Relaxed structures: Sr2ZrTiO6

In Sr2ZrTiO6, every Sr atom was replaced by Mg, Ca or Pb. Each began in the structure of Sr2ZrTiO6, and the atoms and the lattice relaxed within its symmetry.

Mg2ZrTiO6 (I4/m), unstable to distortion according to a learned potential, relaxed in PBEsol (VASP):
{"group": "I4/m", "cell": {"a": 5.41, "c": 7.731}, "sites": [["Mg", "4d", 0, 0.5, 0.25], ["O", "4e", 0, 0, 0.2417], ["O", "8h", 0.1549, 0.3296, 0], ["Ti", "2a", 0, 0, 0], ["Zr", "2b", 0, 0, 0.5]]}

Pb2ZrTiO6 (I4/m), unstable to distortion according to a learned potential, relaxed in PBEsol (VASP):
{"group": "I4/m", "cell": {"a": 5.655, "c": 8.119}, "sites": [["O", "4e", 0, 0, 0.2426], ["O", "8h", 0.201, 0.2832, 0], ["Pb", "4d", 0, 0.5, 0.25], ["Ti", "2a", 0, 0, 0], ["Zr", "2b", 0, 0, 0.5]]}

Ca2ZrTiO6 (I4/m), held on the lattice of Sr2ZrTiO6, relaxed in PBEsol (VASP):
{"group": "I4/m", "cell": {"a": 5.618, "c": 8.085}, "sites": [["Ca", "4d", 0, 0.5, 0.25], ["O", "4e", 0, 0, 0.2427], ["O", "8h", 0.1781, 0.3069, 0], ["Ti", "2a", 0, 0, 0], ["Zr", "2b", 0, 0, 0.5]]}
